Trigonal InGa4P2Bi3 from first principles

This crystal was modelled from InGa4P2Sb3 (R3m; itself made from InGa4Sb5 by substitution) by replacing Sb by Bi.

How was it computed?
Structure relaxed by PBEsol in the program VASP. Relaxed separately: the machine-learned potential PET-MAD-S 1.6.

Computing times, on virtual CPUs of a shared server
Method | k-points | One run
PBEsol (VASP) | 8×8×8 | 2.4 min on 6 CPUs
r2SCAN+rVV10 (VASP) | 8×8×8 | 10 min on 16 CPUs
PET-MAD-S 1.6 | n/a | under 1 s on 1 CPU
One run is the wall time to compute the 10-atom cell from scratch, at fixed geometry with those k-points, plus any analysis of its bands, orbitals and charges, which differs between methods.

The density of states is a broadened average over interpolated bands, and can be 20% or more from the value at the Fermi level itself. The formation energy's elemental references include orthorhombic P.

Where are the atoms?
The crystal is trigonal (R3m). Its primitive cell in POSCAR format:
InGa4P2Bi3
1.0
-2.1393 3.7054 0
-2.1393 -3.7054 0
2.1393 -1.2351 17.5867
P Ga In Bi
2 4 1 3
Direct
0.0972 0.5486 0.6457
0.5081 0.7541 0.2622
0.9955 0.9977 0.9932
0.1863 0.5932 0.7795
0.4069 0.2035 0.6104
0.5974 0.7987 0.3962
0.8116 0.4058 0.2174
0.8927 0.9463 0.839
0.303 0.1515 0.4545
0.7012 0.3506 0.0518

What does the calculation predict?
Formation energy (eV/atom): PBEsol gives −0.017, PET-MAD-S 1.6 gives −0.116
Volume per atom (Å³): PBEsol gives 27.88, PET-MAD-S 1.6 gives 28.26
Bulk modulus (GPa): PET-MAD-S 1.6 gives 50
Density of states at E_F (states/eV per atom): PBEsol gives 0.12

It has no band gap in PBEsol. Local-orbital revPBE+D3(BJ) in the program CP2K has no result, as it failed a test of convergence.

What is known of its stability?
At 0 K, PET-MAD-S 1.6 finds no imaginary vibration in a supercell of 40 atoms.